Monoclinic Y3LuO6 from first principles

This crystal was modelled from La3LuO6 (Cm; itself made from La2O3 by substitution) by replacing La by Y.

Structure relaxed by PBE in the program VASP. Also run on that structure: the hybrid HSE06@PBE (GPAW). Relaxed separately: the machine-learned potential MACE-MPA-0.

Computing times, on virtual CPUs of a shared server
Method | k-points | One run
PBE (VASP) | 7×5×7 | not given
HSE06@PBE (GPAW) | 4×3×4 | 9 min on 8 CPUs
MACE-MPA-0 | n/a | under 1 s on 1 CPU
One run is the wall time to compute the 10-atom cell from scratch, at fixed geometry with those k-points, plus any analysis of its bands, orbitals and charges, which differs between methods.

The HSE06@PBE k-mesh misses a band edge, which was reached by a step of 0.16 eV along the PBE bands. PBE (VASP): With the Lu_3 pseudopotential, Lu's bonds to O and F come out up to about 1% shorter than in all-electron runs with the same functional, and volumes up to 4% smaller. In PBE, the conduction edge lies off the points of symmetry and was only roughly located, which at times puts the electron mass 10% or more off.

The crystal is monoclinic (Cm). Its primitive cell in fractional coordinates:
a, b, c = 3.649, 6.303, 6.898 Å; α, β, γ = 117.06°, 105.34°, 90°
O 0.6749 0.014 0.3499
O 0.321 0.9874 0.642
O 0.9991 0.0017 0.9982
O 0.1751 0.5028 0.3502
O 0.8218 0.4891 0.6437
O 0.5009 0.4974 0.0018
Y 0.8773 0.2089 0.7546
Y 0.1248 0.7922 0.2496
Y 0.3761 0.7102 0.7523
Lu 0.6288 0.2965 0.2576

Y has 7 O at 2.19 to 2.58 Å; Lu has 7 O at 2.14 to 2.60 Å.

At 0 K, MACE-MPA-0 finds no imaginary vibration in a supercell of 80 atoms.

Band gap (eV): PBE gives 4.24, HSE06@PBE gives 5.99
Formation energy (eV/atom): PBE gives −3.560, MACE-MPA-0 gives −3.672
Volume per atom (Å³): PBE gives 13.49, MACE-MPA-0 gives 13.57
Bulk modulus (GPa): MACE-MPA-0 gives 148
Harmonic-mean electron mass (m_e): PBE gives 0.828
Harmonic-mean hole mass (m_e): PBE gives 0.88

In PBE the gap is indirect; the valence edge is mainly O p; the conduction edge is mainly Y d.